Relaxed structures: Zr4TaN4

One point defect at a time was put into Zr4TaN4: Zr vacancy; Ta-on-Zr antisite; Ta vacancy. The perfect cell has 36 atoms. Its lattice was held, and the atoms relaxed.

A neutral Zr vacancy in Zr4TaN4 (I4/m), 36-atom cell, relaxed in r2SCAN:
35
Lattice="0 -7.0861 -4.6384 0 -7.0861 4.6384 -7.0861 0 4.6384" pbc="T T T"
Zr -0.709 -9.234 -2.316
Zr -2.189 -6.34 -2.287
Zr -1.474 -11.309 0
N -0.675 -9.173 0
Zr -2.866 -8.415 0
N -5.024 -7.82 0
Ta -7.024 -7.052 0
N -1.989 -6.416 0
Zr -1.427 -4.295 0
N -0.685 -2.095 0
N -4.217 -12.692 2.273
N -1.452 -11.322 2.333
Ta -3.559 -10.632 2.294
N -5.639 -9.946 2.332
Zr -0.709 -9.234 2.316
N -2.854 -8.51 2.308
Zr -4.95 -7.779 2.256
Zr -2.189 -6.34 2.287
Zr -6.335 -4.974 2.268
N -1.452 -4.236 2.305
Ta -3.559 -3.546 2.344
N -5.639 -2.86 2.307
N -2.854 -1.424 2.33
N -4.217 -5.606 2.366
N -6.463 -12.067 4.638
Zr -5.671 -9.986 4.638
Zr -2.838 -8.483 4.638
N -4.971 -7.795 4.638
Ta -7.004 -7.103 4.638
N -2.079 -6.388 4.638
Zr -4.269 -5.695 4.638
N -6.417 -5.014 4.638
Zr -5.695 -2.874 4.638
Zr -4.95 -7.779 7.02
Zr -6.335 -4.974 7.008

A neutral Zr vacancy in Zr4TaN4 (I4/m), 36-atom cell, relaxed in PBEsol:
35
Lattice="0 -7.0418 -4.6023 0 -7.0418 4.6023 -7.0418 0 4.6023" pbc="T T T"
Zr -0.715 -9.184 -2.3
Zr -2.179 -6.297 -2.266
Zr -1.448 -11.252 0
N -0.676 -9.116 0
Zr -2.833 -8.357 0
N -4.993 -7.759 0
Ta -6.993 -7.013 0
N -1.991 -6.373 0
Zr -1.4 -4.275 0
N -0.677 -2.078 0
Zr -4.905 -7.74 2.242
N -4.195 -12.614 2.267
N -1.447 -11.249 2.312
Ta -3.536 -10.572 2.289
N -5.6 -9.882 2.31
Zr -0.715 -9.184 2.3
N -2.838 -8.467 2.29
Zr -2.179 -6.297 2.266
N -4.195 -5.573 2.336
Zr -6.294 -4.927 2.254
N -1.447 -4.207 2.29
Ta -3.536 -3.53 2.313
N -5.6 -2.84 2.292
N -2.838 -1.425 2.312
N -6.411 -12.004 4.602
Zr -5.651 -9.904 4.602
Zr -2.807 -8.415 4.602
N -4.943 -7.743 4.602
Ta -6.968 -7.06 4.602
N -2.066 -6.344 4.602
Zr -4.247 -5.668 4.602
N -6.368 -4.986 4.602
Zr -5.67 -2.845 4.602
Zr -4.905 -7.74 6.962
Zr -6.294 -4.927 6.95

A neutral Ta-on-Zr antisite in Zr4TaN4 (I4/m), 36-atom cell, relaxed in r2SCAN:
36
Lattice="0 -7.0861 -4.6384 0 -7.0861 4.6384 -7.0861 0 4.6384" pbc="T T T"
Zr -0.706 -9.22 -2.317
Zr -2.135 -6.384 -2.32
Zr -1.386 -11.338 0
N -0.688 -9.181 0
Zr -2.845 -8.491 0
N -4.98 -7.752 0
Ta -7.071 -7.082 0
Ta -0.015 -7.079 0
N -2.143 -6.381 0
Ta -4.23 -5.683 0
Zr -1.438 -4.24 0
N -0.692 -2.092 0
N -1.451 -11.324 2.324
N -5.638 -9.936 2.324
Zr -0.706 -9.22 2.317
N -2.853 -8.535 2.316
Zr -4.952 -7.789 2.316
Zr -2.135 -6.384 2.32
N -4.237 -5.646 2.274
Zr -6.383 -4.95 2.32
N -1.451 -4.238 2.314
Ta -3.547 -3.561 2.285
N -5.638 -2.85 2.315
N -2.853 -1.449 2.323
N -4.237 -12.733 2.364
Ta -3.547 -10.647 2.353
N -6.343 -12.099 4.638
Zr -5.653 -9.948 4.638
Zr -2.843 -8.483 4.638
N -5.008 -7.769 4.638
N -2.089 -6.387 4.638
Zr -4.244 -5.666 4.638
N -6.402 -4.984 4.638
Zr -5.678 -2.84 4.638
Zr -4.952 -7.789 6.961
Zr -6.383 -4.95 6.957

A neutral Ta-on-Zr antisite in Zr4TaN4 (I4/m), 36-atom cell, relaxed in PBEsol:
36
Lattice="0 -7.0418 -4.6023 0 -7.0418 4.6023 -7.0418 0 4.6023" pbc="T T T"
Zr -0.711 -9.176 -2.299
Zr -2.135 -6.335 -2.3
Zr -1.365 -11.279 0
N -0.683 -9.116 0
Zr -2.815 -8.428 0
N -4.954 -7.708 0
Ta -7.029 -7.038 0
Ta -0.015 -7.034 0
N -2.122 -6.339 0
Ta -4.222 -5.674 0
Zr -1.411 -4.224 0
N -0.689 -2.072 0
N -4.211 -12.644 2.344
N -1.447 -11.254 2.305
Ta -3.523 -10.576 2.329
N -5.596 -9.874 2.305
Zr -0.711 -9.176 2.299
N -2.834 -8.488 2.3
Zr -4.909 -7.748 2.298
Zr -2.135 -6.335 2.3
N -4.211 -5.603 2.258
Zr -6.334 -4.907 2.301
N -1.447 -4.212 2.297
Ta -3.523 -3.534 2.273
N -5.596 -2.832 2.297
N -2.834 -1.446 2.303
N -6.302 -12.024 4.602
Zr -5.634 -9.87 4.602
Zr -2.815 -8.419 4.602
N -4.981 -7.722 4.602
N -2.07 -6.349 4.602
Zr -4.229 -5.645 4.602
N -6.362 -4.957 4.602
Zr -5.653 -2.81 4.602
Zr -4.909 -7.748 6.907
Zr -6.334 -4.907 6.903

A neutral Ta vacancy in Zr4TaN4 (I4/m), 36-atom cell, relaxed in r2SCAN:
{"group": "I4/m", "cell": {"a": 10.021, "c": 9.277}, "sites": [["N", "8h", 0.1031, 0.1953, 0.5], ["N", "8h", 0.1034, 0.2053, 0], ["N", "16i", 0.0983, 0.6988, 0.2486], ["Ta", "2b", 0, 0, 0.5], ["Ta", "4d", 0, 0.5, 0.25], ["Zr", "8h", 0.0937, 0.7042, 0.5], ["Zr", "8h", 0.0984, 0.7057, 0], ["Zr", "16i", 0.1028, 0.2054, 0.2444]]}

A neutral Ta vacancy in Zr4TaN4 (I4/m), 36-atom cell, relaxed in PBEsol:
{"group": "I4/m", "cell": {"a": 9.959, "c": 9.205}, "sites": [["N", "8h", 0.1026, 0.1951, 0.5], ["N", "8h", 0.1027, 0.2043, 0], ["N", "16i", 0.098, 0.6977, 0.2487], ["Ta", "2b", 0, 0, 0.5], ["Ta", "4d", 0, 0.5, 0.25], ["Zr", "8h", 0.0943, 0.7056, 0.5], ["Zr", "8h", 0.0991, 0.7065, 0], ["Zr", "16i", 0.1028, 0.2056, 0.244]]}
